Relaxed structures: As2Se3

In As2Se3, one As atom in 12 (3-fold site) was replaced by Ti, Co or Ga. All runs used one cell of 30 atoms, in which the atoms and the lattice relaxed.

As2Se3 (C2/m), relaxed in r2SCAN+rVV10 (our DFT code):
{"group": "C2/m", "cell": {"a": 13.681, "b": 3.733, "c": 9.498, "beta": 94.85}, "sites": [["As", "4i", 0.1156, 0, 0.433], ["As", "4i", 0.2047, 0.5, 0.138], ["Se", "4i", 0.0339, 0.5, 0.2886], ["Se", "4i", 0.1307, 0, 0.9663], ["Se", "4i", 0.227, 0.5, 0.6651]]}

As2Se3 (C2/m), relaxed in rVV10 (our DFT code):
{"group": "C2/m", "cell": {"a": 13.608, "b": 3.84, "c": 9.68, "beta": 96.65}, "sites": [["As", "4i", 0.1147, 0, 0.4331], ["As", "4i", 0.2026, 0.5, 0.1369], ["Se", "4i", 0.03, 0.5, 0.2838], ["Se", "4i", 0.1267, 0, 0.9639], ["Se", "4i", 0.2236, 0.5, 0.6615]]}

As2Se3 (C2/m), relaxed in BEEF-vdW (VASP):
{"group": "C2/m", "cell": {"a": 14.421, "b": 3.795, "c": 9.863, "beta": 93.87}, "sites": [["As", "4i", 0.1213, 0, 0.4302], ["As", "4i", 0.207, 0.5, 0.1366], ["Se", "4i", 0.0409, 0.5, 0.2943], ["Se", "4i", 0.136, 0, 0.9693], ["Se", "4i", 0.2283, 0.5, 0.6706]]}

As2Se3 (C2/m), relaxed in LDA (CP2K):
{"group": "C2/m", "cell": {"a": 13.107, "b": 3.723, "c": 9.201, "beta": 96.27}, "sites": [["As", "4i", 0.1152, 0, 0.4453], ["As", "4i", 0.2006, 0.5, 0.1405], ["Se", "4i", 0.0308, 0.5, 0.2851], ["Se", "4i", 0.1241, 0, 0.9652], ["Se", "4i", 0.2198, 0.5, 0.6584]]}

Ti substituting for As (3-fold site) in As2Se3 (C2/m), 1 in 12, spin-polarized, relaxed in r2SCAN+rVV10 (our DFT code):
30
Lattice="6.8158 -5.6024 -0.0262 -6.8158 -5.6024 0.0262 0.8613 0 -9.5292" pbc="T T T"
Se 5.903 -5.602 -9.335
Se -0.978 -7.492 -9.246
Se -0.978 -3.713 -9.246
As -3.308 -7.46 -8.15
As 3.409 -5.602 -8.186
As -3.308 -3.745 -8.15
Se 1.16 -5.602 -6.916
Se 1.177 -9.438 -6.567
Se 1.177 -1.767 -6.567
Se 4.323 -7.466 -6.373
Se -2.347 -5.602 -6.43
Se 4.323 -3.739 -6.373
As 2.085 -7.475 -5.43
As 2.085 -3.73 -5.43
Ti -4.386 -5.602 -5.145
As -1.226 -7.456 -4.158
As 5.53 -5.602 -4.153
As -1.226 -3.748 -4.158
Se -3.534 -7.403 -3.345
Se -3.534 -3.801 -3.345
Se 3.331 -5.602 -3.197
Se -0.267 -9.309 -2.765
Se -0.235 -5.602 -2.793
Se -0.267 -1.895 -2.765
As 4.106 -7.402 -1.28
As -2.716 -5.602 -1.277
As 4.106 -3.803 -1.28
Se 1.767 -7.46 -0.291
Se -5.018 -5.602 -0.298
Se 1.767 -3.745 -0.291

Ti substituting for As (3-fold site) in As2Se3 (C2/m), 1 in 12, spin-polarized, relaxed in rVV10 (our DFT code) (doubtful):
30
Lattice="6.7451 -5.809 -0.1912 -6.7451 -5.809 0.1912 1.0822 0 -9.7389" pbc="T T T"
Se 6.132 -5.809 -9.647
Se -0.726 -7.794 -9.387
Se -0.726 -3.824 -9.387
As 3.53 -5.809 -8.396
As -3.12 -7.777 -8.316
As -3.12 -3.841 -8.316
Se 1.274 -5.809 -7.103
Se 1.262 -9.875 -6.739
Se 1.262 -1.743 -6.739
Se 4.478 -7.749 -6.572
Se 4.478 -3.869 -6.572
Se -2.101 -5.809 -6.45
As 2.202 -7.789 -5.584
As 2.202 -3.829 -5.584
Ti -4.14 -5.809 -5.231
As 5.621 -5.809 -4.352
As -1.077 -7.726 -4.167
As -1.077 -3.892 -4.167
Se -3.484 -7.629 -3.4
Se 3.329 -5.809 -3.43
Se -3.484 -3.989 -3.4
Se -0.108 -5.809 -2.768
Se -0.172 -9.64 -2.733
Se -0.172 -1.978 -2.733
As 4.121 -7.647 -1.395
As 4.121 -3.97 -1.395
As -2.638 -5.809 -1.19
Se 1.685 -7.735 -0.349
Se 1.685 -3.883 -0.349
Se -5.006 -5.809 -0.234

Ti substituting for As (3-fold site) in As2Se3 (C2/m), 1 in 12, spin-polarized, relaxed in BEEF-vdW (VASP):
30
Lattice="7.1794 -5.7423 0.0339 -7.1794 -5.7423 -0.0339 0.8213 0 -10.0114" pbc="T T T"
Se 6.051 -5.742 -9.888
Se -1.222 -7.68 -9.809
Se -1.222 -3.805 -9.809
As -3.55 -7.701 -8.627
As -3.55 -3.783 -8.627
As 3.519 -5.742 -8.504
Se 1.32 -5.742 -7.176
Se 1.362 -9.746 -6.773
Se 4.541 -7.643 -6.771
Se -2.417 -5.742 -6.783
Se 4.541 -3.842 -6.771
Se 1.362 -1.739 -6.773
As 2.338 -7.704 -5.69
As 2.338 -3.781 -5.69
Ti -4.399 -5.742 -5.506
As -1.415 -7.641 -4.393
As -1.415 -3.843 -4.393
As 5.698 -5.742 -4.198
Se -3.79 -7.561 -3.695
Se -3.79 -3.923 -3.695
Se 3.441 -5.742 -3.274
Se -0.423 -5.742 -3.066
Se -0.506 -9.511 -2.925
Se -0.506 -1.973 -2.925
As 4.226 -7.566 -1.295
As 4.226 -3.919 -1.295
As -2.963 -5.742 -1.245
Se -5.247 -5.742 -0.258
Se 1.886 -7.672 -0.161
Se 1.886 -3.812 -0.161

Ti substituting for As (3-fold site) in As2Se3 (C2/m), 1 in 12, spin-polarized, relaxed in LDA (CP2K) (doubtful):
30
Lattice="6.4949 -5.6195 -0.1495 -6.4949 -5.6195 0.1495 0.9942 0 -9.2441" pbc="T T T"
Se 5.867 -5.62 -9.097
Se -0.69 -7.525 -8.933
Se -0.69 -3.714 -8.933
As 3.409 -5.62 -7.963
As -3.052 -7.504 -7.884
As -3.052 -3.735 -7.884
Se 1.167 -5.62 -6.655
Se 1.163 -9.501 -6.438
Se 1.163 -1.738 -6.438
Se 4.329 -7.497 -6.174
Se 4.329 -3.742 -6.174
Se -2.127 -5.62 -6.09
As 2.067 -7.503 -5.174
As 2.067 -3.736 -5.174
Ti -4.167 -5.62 -4.927
As 5.384 -5.62 -4.275
As -1.042 -7.484 -4.062
As -1.042 -3.756 -4.062
Se 3.147 -5.62 -3.262
Se -3.385 -7.394 -3.188
Se -3.385 -3.845 -3.188
Se -0.155 -9.348 -2.633
Se -0.118 -5.62 -2.61
Se -0.155 -1.891 -2.633
As 4.005 -7.435 -1.356
As 4.005 -3.804 -1.356
As -2.497 -5.62 -1.218
Se 1.615 -7.484 -0.33
Se 1.615 -3.755 -0.33
Se -4.857 -5.62 -0.219

Co substituting for As (3-fold site) in As2Se3 (C2/m), 1 in 12, relaxed in r2SCAN+rVV10 (our DFT code):
30
Lattice="6.7637 -5.5529 -0.0611 -6.7637 -5.5529 0.0611 0.9057 0 -9.5463" pbc="T T T"
Se 5.849 -5.553 -9.434
Se -0.903 -7.429 -9.192
Se -0.903 -3.677 -9.192
As 3.207 -5.553 -8.24
As -3.261 -7.374 -8.039
As -3.261 -3.732 -8.039
Se 1.128 -5.553 -6.909
Se 1.318 -9.495 -6.475
Se 1.318 -1.611 -6.475
Se 4.363 -7.395 -6.437
Se -2.411 -5.553 -6.402
Se 4.363 -3.711 -6.437
As 2.206 -7.485 -5.32
As 2.206 -3.621 -5.32
Co -4.287 -5.553 -5.085
As -1.09 -7.398 -4.249
As 5.568 -5.553 -4.193
As -1.09 -3.708 -4.249
Se -3.484 -7.249 -3.593
Se -3.484 -3.856 -3.593
Se 3.336 -5.553 -3.301
Se -0.17 -5.553 -2.858
Se -0.246 -9.196 -2.777
Se -0.246 -1.91 -2.777
As 3.967 -7.359 -1.268
As 3.967 -3.747 -1.268
As -2.687 -5.553 -1.113
Se 1.651 -7.383 -0.346
Se -4.99 -5.553 -0.265
Se 1.651 -3.723 -0.346

Co substituting for As (3-fold site) in As2Se3 (C2/m), 1 in 12, relaxed in rVV10 (our DFT code):
30
Lattice="6.7191 -5.7137 -0.1701 -6.7191 -5.7137 0.1701 1.0521 0 -9.7051" pbc="T T T"
Se 6.008 -5.714 -9.604
Se -0.694 -7.656 -9.314
Se -0.694 -3.771 -9.314
As 3.305 -5.714 -8.434
As -3.116 -7.587 -8.147
As -3.116 -3.84 -8.147
Se 1.142 -5.714 -7.074
Se 1.358 -9.792 -6.644
Se 4.465 -7.612 -6.571
Se 4.465 -3.815 -6.571
Se 1.358 -1.635 -6.644
Se -2.295 -5.714 -6.422
As 2.234 -7.694 -5.464
As 2.234 -3.734 -5.464
Co -4.227 -5.714 -5.107
As 5.636 -5.714 -4.352
As -0.989 -7.611 -4.254
As -0.989 -3.817 -4.254
Se -3.448 -7.442 -3.57
Se -3.448 -3.985 -3.57
Se 3.337 -5.714 -3.45
Se -0.142 -9.469 -2.757
Se -0.061 -5.714 -2.819
Se -0.142 -1.958 -2.757
As 4.005 -7.568 -1.346
As 4.005 -3.859 -1.346
As -2.622 -5.714 -1.137
Se 1.604 -7.603 -0.404
Se 1.604 -3.824 -0.404
Se -4.992 -5.714 -0.239

Co substituting for As (3-fold site) in As2Se3 (C2/m), 1 in 12, relaxed in BEEF-vdW (VASP):
30
Lattice="7.0728 -5.6429 -0.0256 -7.0728 -5.6429 0.0256 0.8923 0 -10.0551" pbc="T T T"
Se 6.015 -5.643 -9.989
Se -1.054 -7.536 -9.673
Se -1.054 -3.75 -9.673
As 3.289 -5.643 -8.646
As -3.408 -7.503 -8.453
As -3.408 -3.783 -8.453
Se 1.233 -5.643 -7.281
Se 1.46 -9.643 -6.766
Se 4.559 -7.518 -6.812
Se -2.563 -5.643 -6.807
Se 4.559 -3.768 -6.812
Se 1.46 -1.643 -6.766
As 2.405 -7.63 -5.625
As 2.405 -3.656 -5.625
Co -4.439 -5.643 -5.429
As -1.223 -7.527 -4.521
As -1.223 -3.759 -4.521
As 5.681 -5.643 -4.309
Se -3.661 -7.369 -3.914
Se -3.661 -3.917 -3.914
Se 3.434 -5.643 -3.339
Se -0.295 -5.643 -3.134
Se -0.376 -9.331 -3.003
Se -0.376 -1.955 -3.003
As 4.063 -7.465 -1.273
As 4.063 -3.821 -1.273
As -2.854 -5.643 -1.047
Se 1.76 -7.495 -0.283
Se 1.76 -3.791 -0.283
Se -5.165 -5.643 -0.197

Co substituting for As (3-fold site) in As2Se3 (C2/m), 1 in 12, relaxed in LDA (CP2K):
30
Lattice="6.4841 -5.5409 -0.1232 -6.4841 -5.5409 0.1232 0.9593 0 -9.163" pbc="T T T"
Se 5.753 -5.541 -9.019
Se -0.676 -7.429 -8.825
Se -0.676 -3.653 -8.825
As 3.274 -5.541 -7.934
As -3.04 -7.369 -7.752
As -3.04 -3.712 -7.752
Se 1.029 -5.541 -6.642
Se 1.244 -9.51 -6.261
Se 1.244 -1.572 -6.261
Se 4.282 -7.375 -6.123
Se 4.282 -3.707 -6.123
Se -2.229 -5.541 -5.949
As 2.022 -7.419 -5.097
As 2.022 -3.663 -5.097
Co -4.176 -5.541 -4.771
As 5.399 -5.541 -4.198
As -0.978 -7.373 -4.132
As -0.978 -3.709 -4.132
Se -3.374 -7.213 -3.311
Se -3.374 -3.869 -3.311
Se 3.138 -5.541 -3.227
Se -0.181 -9.209 -2.591
Se -0.08 -5.541 -2.646
Se -0.181 -1.873 -2.591
As 3.941 -7.371 -1.348
As 3.941 -3.711 -1.348
As -2.476 -5.541 -1.241
Se 1.552 -7.405 -0.341
Se -4.825 -5.541 -0.253
Se 1.552 -3.677 -0.341

Ga substituting for As (3-fold site) in As2Se3 (C2/m), 1 in 12, relaxed in r2SCAN+rVV10 (our DFT code):
30
Lattice="6.8631 -5.6129 -0.0972 -6.8418 -5.5848 -0.0109 0.8897 -0.0926 -9.5653" pbc="T T T"
Se 5.938 -5.626 -9.425
Se -0.942 -7.612 -9.309
Se -0.99 -3.819 -9.283
As -3.254 -7.583 -8.282
As 3.462 -5.73 -8.329
As -3.234 -3.879 -8.16
Se 1.197 -5.791 -6.972
Se 1.11 -2.003 -6.772
Se -2.238 -5.65 -6.574
Se 1.189 -9.612 -6.465
Se 4.405 -7.576 -6.453
Se 4.341 -3.815 -6.428
Ga -4.385 -5.934 -5.543
As 2.09 -3.892 -5.536
As 2.217 -7.624 -5.418
As -1.268 -7.375 -4.253
As 5.606 -5.555 -4.208
As -1.214 -3.665 -4.138
Se -3.643 -7.279 -3.523
Se 3.383 -5.606 -3.298
Se -3.467 -3.71 -3.206
Se -0.336 -9.212 -2.824
Se -0.241 -5.592 -2.84
Se -0.236 -1.826 -2.746
As 4.078 -7.397 -1.454
As -2.746 -5.522 -1.324
As 4.14 -3.764 -1.283
Se 1.792 -7.399 -0.427
Se -5.026 -5.564 -0.348
Se 1.754 -3.744 -0.298

Ga substituting for As (3-fold site) in As2Se3 (C2/m), 1 in 12, relaxed in rVV10 (our DFT code):
30
Lattice="6.8381 -5.7707 -0.2028 -6.8113 -5.7372 0.1025 1.0381 -0.0872 -9.7046" pbc="T T T"
Se 6.127 -5.784 -9.585
Se -0.737 -7.805 -9.389
Se -0.784 -3.908 -9.346
As 3.567 -5.873 -8.491
As -3.134 -7.779 -8.357
As -3.107 -3.962 -8.236
Se 1.246 -5.926 -7.118
Se 1.15 -2.047 -6.947
Se 1.21 -9.851 -6.644
Se 4.511 -7.769 -6.56
Se -2.105 -5.792 -6.564
Se 4.451 -3.904 -6.534
Ga -4.329 -6.063 -5.577
As 2.141 -3.979 -5.634
As 2.254 -7.825 -5.521
As 5.677 -5.718 -4.358
As -1.168 -7.59 -4.268
As -1.122 -3.779 -4.165
Se -3.595 -7.486 -3.492
Se 3.392 -5.763 -3.423
Se -3.432 -3.816 -3.206
Se -0.214 -9.491 -2.808
Se -0.133 -5.748 -2.814
Se -0.136 -1.883 -2.735
As 4.125 -7.624 -1.512
As 4.192 -3.886 -1.365
As -2.677 -5.695 -1.294
Se 1.751 -7.623 -0.468
Se 1.715 -3.846 -0.375
Se -5.042 -5.717 -0.3
